Relaxed structures: TaNbCN

Films of TaNbCN with (11-20) faces were cut to different thicknesses. Each has the bulk's composition, and bare surfaces. The in-plane lattice was held at the bulk's, and all atoms relaxed.

The (11-20) surface of TaNbCN (R3m), 4.7 Å film, relaxed in PBE:
12
Lattice="5.4814 0.0001 0 -1.8138 5.1512 0 0 0 16.1531" pbc="T T F"
C 4.564 2.572 6.481
N 0.983 5.137 6.558
Nb 0.917 1.298 6.687
Ta 2.713 3.877 6.676
Ta 3.672 1.296 8.077
N 1.859 2.601 8.077
Nb -0.025 3.831 8.077
C 3.648 5.139 8.077
Nb 0.917 1.298 9.466
Ta 2.713 3.877 9.477
N 0.983 5.137 9.595
C 4.564 2.572 9.672

The (11-20) surface of TaNbCN (R3m), 6.3 Å film, relaxed in PBE:
16
Lattice="5.4814 0.0001 0 -1.8138 5.1512 0 0 0 17.7296" pbc="T T F"
C 4.532 2.597 6.473
N 0.96 5.138 6.541
Nb 0.981 1.271 6.716
Ta 2.694 3.871 6.711
Ta 3.725 1.3 7.942
Nb -0.065 3.847 7.957
N 1.869 2.6 8.06
C 3.644 5.133 8.07
N 2.775 0.024 9.669
C 4.551 2.557 9.66
Nb 0.842 1.271 9.773
Ta 2.818 3.875 9.788
Ta 3.601 1.295 11.019
Nb 0.074 3.846 11.013
N 1.867 2.563 11.189
C 5.438 0.022 11.256

The (11-20) surface of TaNbCN (R3m), 7.9 Å film, relaxed in PBE:
20
Lattice="5.4814 0.0001 0 -1.8138 5.1512 0 0 0 19.3061" pbc="T T F"
C 4.517 2.599 6.514
N 0.97 5.121 6.457
Nb 1.056 1.207 6.697
Ta 2.652 3.883 6.7
Ta 3.664 1.267 7.94
Nb -0.066 3.812 7.889
C 5.469 0.002 8.06
N 1.845 2.607 8.104
N 2.852 0.095 9.653
Nb 0.795 1.351 9.653
C 4.561 2.587 9.653
Ta 2.862 3.909 9.653
C 5.469 0.002 11.246
N 1.845 2.607 11.202
Ta 3.664 1.267 11.366
Nb -0.066 3.812 11.417
Nb 1.056 1.207 12.609
Ta 2.652 3.883 12.606
C 4.517 2.599 12.792
N 0.97 5.121 12.849

The (11-20) surface of TaNbCN (R3m), 9.5 Å film, relaxed in PBE:
24
Lattice="5.4814 0.0001 0 -1.8138 5.1512 0 0 0 20.8826" pbc="T T F"
C 4.535 2.591 6.534
N 0.967 5.139 6.51
Nb 1.017 1.251 6.728
Ta 2.655 3.883 6.71
Nb -0.068 3.834 7.944
Ta 3.705 1.299 7.964
C 3.642 5.136 8.033
N 1.86 2.597 8.082
Nb 0.83 1.294 9.615
C 4.561 2.577 9.649
Ta 2.828 3.863 9.638
N 2.789 0.02 9.734
N 1.882 2.596 11.149
C 5.468 0.001 11.233
Ta 3.735 1.287 11.244
Nb -0.076 3.87 11.268
N 2.766 0.021 12.8
C 4.549 2.561 12.85
Nb 0.839 1.258 12.939
Ta 2.798 3.874 12.918
Ta 3.562 1.308 14.172
Nb 0.11 3.826 14.154
C 5.442 0.016 14.349
N 1.874 2.563 14.373
